Relaxed structures: Zr3Au

Films of Zr3Au with (110) faces were cut to different thicknesses. Each has the bulk's composition, and bare surfaces. The in-plane lattice was held at the bulk's, and all atoms relaxed.

Zr3Au (P4/mmm), relaxed in r2SCAN:
{"group": "P4/mmm", "cell": {"a": 3.233, "c": 8.246}, "sites": [["Au", "1b", 0, 0, 0.5], ["Zr", "1a", 0, 0, 0], ["Zr", "2h", 0.5, 0.5, 0.267]]}

Zr3Au (P4/mmm), relaxed in PBEsol:
{"group": "P4/mmm", "cell": {"a": 3.202, "c": 8.11}, "sites": [["Au", "1b", 0, 0, 0.5], ["Zr", "1a", 0, 0, 0], ["Zr", "2h", 0.5, 0.5, 0.2658]]}

Zr3Au (P4/mmm), relaxed in r2SCAN+SOC:
{"group": "P4/mmm", "cell": {"a": 3.237, "c": 8.209}, "sites": [["Au", "1b", 0, 0, 0.5], ["Zr", "1a", 0, 0, 0], ["Zr", "2h", 0.5, 0.5, 0.268]]}

The (110) surface of Zr3Au (P4/mmm), 4.5 Å film, relaxed in r2SCAN:
8
Lattice="8.2461 0 0 0 4.5725 0 0 0 15.2621" pbc="T T F"
Zr 2.199 0 6.542
Zr 6.047 0 6.542
Zr 0 2.286 6.674
Au 4.123 2.286 6.697
Zr 0 0 8.588
Au 4.123 0 8.565
Zr 2.199 2.286 8.72
Zr 6.047 2.286 8.72

The (110) surface of Zr3Au (P4/mmm), 4.5 Å film, relaxed in PBEsol:
8
Lattice="8.1094 0 0 0 4.5289 0 0 0 15.2621" pbc="T T F"
Zr 2.148 0 6.539
Zr 5.961 0 6.539
Zr 0 2.264 6.677
Au 4.055 2.264 6.698
Zr 0 0 8.585
Au 4.055 0 8.564
Zr 2.148 2.264 8.723
Zr 5.961 2.264 8.723

The (110) surface of Zr3Au (P4/mmm), 4.5 Å film, relaxed in r2SCAN+SOC:
8
Lattice="8.209 0 0 0 4.5782 0 0 0 15.2621" pbc="T T F"
Zr 2.205 0 6.533
Zr 6.004 0 6.533
Zr 0 2.289 6.679
Au 4.105 2.289 6.696
Zr 0 0 8.583
Au 4.105 0 8.566
Zr 2.205 2.289 8.729
Zr 6.004 2.289 8.729

The (110) surface of Zr3Au (P4/mmm), 6.8 Å film, relaxed in r2SCAN:
12
Lattice="8.2461 0 0 0 4.5725 0 0 0 17.5241" pbc="T T F"
Zr 2.246 0 6.492
Zr 6 0 6.492
Au 4.123 2.286 6.581
Zr 0 2.286 6.708
Zr 0 0 8.762
Au 4.123 0 8.762
Zr 2.244 2.286 8.762
Zr 6.002 2.286 8.762
Zr 0 2.286 10.816
Au 4.123 2.286 10.943
Zr 2.246 0 11.032
Zr 6 0 11.032

The (110) surface of Zr3Au (P4/mmm), 6.8 Å film, relaxed in PBEsol:
12
Lattice="8.1094 0 0 0 4.5289 0 0 0 17.5241" pbc="T T F"
Zr 2.187 0 6.503
Zr 5.922 0 6.503
Au 4.055 2.264 6.6
Zr 0 2.264 6.723
Zr 0 0 8.762
Au 4.055 0 8.762
Zr 2.204 2.264 8.762
Zr 5.906 2.264 8.762
Zr 0 2.264 10.801
Au 4.055 2.264 10.924
Zr 2.187 0 11.021
Zr 5.922 0 11.021

The (110) surface of Zr3Au (P4/mmm), 6.8 Å film, relaxed in r2SCAN+SOC:
12
Lattice="8.209 0 0 0 4.5782 0 0 0 17.5241" pbc="T T F"
Zr 2.252 0 6.488
Zr 5.957 0 6.488
Au 4.105 2.289 6.576
Zr 0 2.289 6.705
Zr 0 0 8.762
Au 4.105 0 8.762
Zr 2.24 2.289 8.762
Zr 5.969 2.289 8.762
Zr 0 2.289 10.819
Au 4.105 2.289 10.948
Zr 2.252 0 11.036
Zr 5.957 0 11.036

The (110) surface of Zr3Au (P4/mmm), 9.0 Å film, relaxed in r2SCAN:
16
Lattice="8.2461 0 0 0 4.5725 0 0 0 19.7862" pbc="T T F"
Zr 2.299 0 6.507
Zr 5.947 0 6.507
Zr 0 2.286 6.632
Au 4.123 2.286 6.574
Zr 0 0 8.701
Zr 2.169 2.286 8.736
Zr 6.077 2.286 8.736
Au 4.123 0 8.757
Au 4.123 2.286 11.029
Zr 2.169 0 11.05
Zr 6.077 0 11.05
Zr 0 2.286 11.085
Zr 0 0 13.154
Au 4.123 0 13.212
Zr 2.299 2.286 13.279
Zr 5.947 2.286 13.279

The (110) surface of Zr3Au (P4/mmm), 9.0 Å film, relaxed in PBEsol:
16
Lattice="8.1094 0 0 0 4.5289 0 0 0 19.7862" pbc="T T F"
Zr 2.247 0 6.529
Zr 5.862 0 6.529
Zr 0 2.264 6.646
Au 4.055 2.264 6.615
Zr 0 0 8.695
Zr 2.121 2.264 8.741
Zr 5.988 2.264 8.741
Au 4.055 0 8.799
Zr 2.121 0 11.046
Zr 5.988 0 11.046
Au 4.055 2.264 10.987
Zr 0 2.264 11.092
Zr 0 0 13.141
Au 4.055 0 13.171
Zr 2.247 2.264 13.257
Zr 5.862 2.264 13.257

The (110) surface of Zr3Au (P4/mmm), 9.0 Å film, relaxed in r2SCAN+SOC:
16
Lattice="8.209 0 0 0 4.5782 0 0 0 19.7862" pbc="T T F"
Zr 2.303 0 6.501
Zr 5.906 0 6.501
Zr 0 2.289 6.628
Au 4.105 2.289 6.568
Zr 0 0 8.698
Zr 2.168 2.289 8.737
Zr 6.042 2.289 8.737
Au 4.105 0 8.752
Zr 2.168 0 11.049
Zr 6.042 0 11.049
Au 4.105 2.289 11.034
Zr 0 2.289 11.088
Zr 0 0 13.159
Au 4.105 0 13.218
Zr 2.303 2.289 13.286
Zr 5.906 2.289 13.286

The (110) surface of Zr3Au (P4/mmm), 11.3 Å film, relaxed in r2SCAN:
20
Lattice="8.2461 0 0 0 4.5725 0 0 0 22.0482" pbc="T T F"
Zr 2.272 0 6.487
Zr 5.974 0 6.487
Au 4.123 2.286 6.543
Zr 0 2.286 6.655
Zr 0 0 8.726
Au 4.123 0 8.691
Zr 2.197 2.286 8.731
Zr 6.049 2.286 8.731
Zr 2.202 0 11.024
Zr 6.044 0 11.024
Zr 0 2.286 11.024
Au 4.123 2.286 11.024
Zr 0 0 13.323
Zr 2.197 2.286 13.318
Zr 6.049 2.286 13.318
Au 4.123 0 13.357
Zr 0 2.286 15.394
Au 4.123 2.286 15.505
Zr 2.272 0 15.561
Zr 5.974 0 15.561

The (110) surface of Zr3Au (P4/mmm), 11.3 Å film, relaxed in PBEsol:
20
Lattice="8.1094 0 0 0 4.5289 0 0 0 22.0482" pbc="T T F"
Zr 2.209 0 6.517
Zr 5.901 0 6.517
Au 4.055 2.264 6.597
Zr 0 2.264 6.678
Zr 0 0 8.734
Au 4.055 0 8.742
Zr 2.152 2.264 8.75
Zr 5.958 2.264 8.75
Zr 2.15 0 11.024
Zr 5.959 0 11.024
Zr 0 2.264 11.024
Au 4.055 2.264 11.024
Zr 0 0 13.314
Au 4.055 0 13.306
Zr 2.152 2.264 13.298
Zr 5.958 2.264 13.298
Zr 0 2.264 15.37
Zr 2.209 0 15.531
Zr 5.901 0 15.531
Au 4.055 2.264 15.451

The (110) surface of Zr3Au (P4/mmm), 11.3 Å film, relaxed in r2SCAN+SOC:
20
Lattice="8.209 0 0 0 4.5782 0 0 0 22.0482" pbc="T T F"
Zr 2.278 0 6.479
Zr 5.932 0 6.479
Au 4.105 2.289 6.538
Zr 0 2.289 6.647
Zr 0 0 8.718
Au 4.105 0 8.683
Zr 2.195 2.289 8.73
Zr 6.014 2.289 8.73
Zr 2.199 0 11.024
Zr 6.01 0 11.024
Zr 0 2.289 11.024
Au 4.105 2.289 11.024
Zr 0 0 13.331
Zr 2.195 2.289 13.318
Zr 6.014 2.289 13.318
Au 4.105 0 13.365
Zr 0 2.289 15.401
Au 4.105 2.289 15.511
Zr 2.278 0 15.569
Zr 5.932 0 15.569
